Relaxed structures: Mn2CoGe

The amount of Mg in Mn2CoGe was varied, by putting it in place of one Mn atom (next to 4 Ge and 4 Mn) in cells of 32, 16 and 8 atoms. In each cell the atoms and the lattice relaxed.

Mn2CoGe (F-43m), spin-polarized, relaxed in LDA (VASP):
{"group": "F-43m", "cell": {"a": 5.598}, "sites": [["Co", "4b", 0, 0, 0.5], ["Ge", "4d", 0.25, 0.25, 0.75], ["Mn", "4a", 0, 0, 0], ["Mn", "4c", 0.25, 0.25, 0.25]]}

Mn2CoGe (F-43m), spin-polarized, relaxed in MS-PBEl (VASP) (doubtful):
{"group": "F-43m", "cell": {"a": 5.731}, "sites": [["Co", "4b", 0, 0, 0.5], ["Ge", "4d", 0.25, 0.25, 0.75], ["Mn", "4a", 0, 0, 0], ["Mn", "4c", 0.25, 0.25, 0.25]]}

Mg substituting for Mn (next to 4 Ge and 4 Mn) in Mn2CoGe (F-43m), 6.25% Mg, spin-polarized, relaxed in PBEsol (our DFT code) (doubtful):
{"group": "F-43m", "cell": {"a": 11.369}, "sites": [["Co", "4c", 0.25, 0.25, 0.25], ["Co", "4d", 0.25, 0.25, 0.75], ["Co", "24f", 0, 0, 0.2499], ["Ge", "16e", 0.1241, 0.1241, 0.3759], ["Ge", "16e", 0.129, 0.129, 0.871], ["Mg", "4a", 0, 0, 0], ["Mn", "4b", 0, 0, 0.5], ["Mn", "16e", 0.1245, 0.1245, 0.6245], ["Mn", "16e", 0.1289, 0.1289, 0.1289], ["Mn", "24g", 0.0003, 0.25, 0.75]]}

Mg substituting for Mn (next to 4 Ge and 4 Mn) in Mn2CoGe (F-43m), 6.25% Mg, spin-polarized, relaxed in r2SCAN (our DFT code) (doubtful):
{"group": "F-43m", "cell": {"a": 11.902}, "sites": [["Co", "4c", 0.25, 0.25, 0.25], ["Co", "4d", 0.25, 0.25, 0.75], ["Co", "24f", 0, 0, 0.2515], ["Ge", "16e", 0.124, 0.124, 0.376], ["Ge", "16e", 0.128, 0.128, 0.872], ["Mg", "4a", 0, 0, 0], ["Mn", "4b", 0, 0, 0.5], ["Mn", "16e", 0.1238, 0.1238, 0.1238], ["Mn", "16e", 0.1259, 0.1259, 0.6259], ["Mn", "24g", 0.0035, 0.25, 0.25]]}

Mg substituting for Mn (next to 4 Ge and 4 Mn) in Mn2CoGe (F-43m), 12.5% Mg, spin-polarized, relaxed in PBEsol (our DFT code) (doubtful):
{"group": "P-43m", "cell": {"a": 5.722}, "sites": [["Co", "1b", 0.5, 0.5, 0.5], ["Co", "3d", 0, 0, 0.5], ["Ge", "4e", 0.257, 0.257, 0.257], ["Mg", "1a", 0, 0, 0], ["Mn", "3c", 0, 0.5, 0.5], ["Mn", "4e", 0.2568, 0.2568, 0.7432]]}

Mg substituting for Mn (next to 4 Ge and 4 Mn) in Mn2CoGe (F-43m), 12.5% Mg, spin-polarized, relaxed in r2SCAN (our DFT code) (doubtful):
{"group": "P-43m", "cell": {"a": 5.955}, "sites": [["Co", "1b", 0.5, 0.5, 0.5], ["Co", "3d", 0, 0, 0.5], ["Ge", "4e", 0.2543, 0.2543, 0.2543], ["Mg", "1a", 0, 0, 0], ["Mn", "3c", 0, 0.5, 0.5], ["Mn", "4e", 0.2494, 0.2494, 0.7506]]}

Mg substituting for Mn (next to 4 Ge and 4 Mn) in Mn2CoGe (F-43m), 12.5% Mg, spin-polarized, relaxed in MS-PBEl (VASP) (doubtful):
{"group": "P-43m", "cell": {"a": 5.849}, "sites": [["Co", "1b", 0.5, 0.5, 0.5], ["Co", "3d", 0, 0, 0.5], ["Ge", "4e", 0.2583, 0.2583, 0.2583], ["Mg", "1a", 0, 0, 0], ["Mn", "3c", 0, 0.5, 0.5], ["Mn", "4e", 0.2544, 0.2544, 0.7456]]}

Mg substituting for Mn (next to 4 Ge and 4 Mn) in Mn2CoGe (F-43m), 25% Mg, spin-polarized, relaxed in PBEsol (our DFT code) (doubtful):
8
Lattice="-2.8623 -2.8623 0 -2.8623 2.8623 0 0 0 -5.9627" pbc="T T T"
Ge -1.431 -1.431 -4.371
Mn -1.431 1.431 -4.37
Mn -2.862 0 -2.981
Co 0 0 -2.981
Mn -1.431 -1.431 -1.593
Ge -1.431 1.431 -1.591
Co -2.862 0 0
Mg 0 0 0

Mg substituting for Mn (next to 4 Ge and 4 Mn) in Mn2CoGe (F-43m), 25% Mg, spin-polarized, relaxed in LDA (VASP):
8
Lattice="-2.828 -2.828 0 -2.828 2.828 0 0 0 -5.9323" pbc="T T T"
Ge -1.414 -1.414 -4.349
Mn -1.414 1.414 -4.338
Mn -2.828 0 -2.966
Co 0 0 -2.966
Mn -1.414 -1.414 -1.594
Ge -1.414 1.414 -1.583
Co -2.828 0 0
Mg 0 0 0
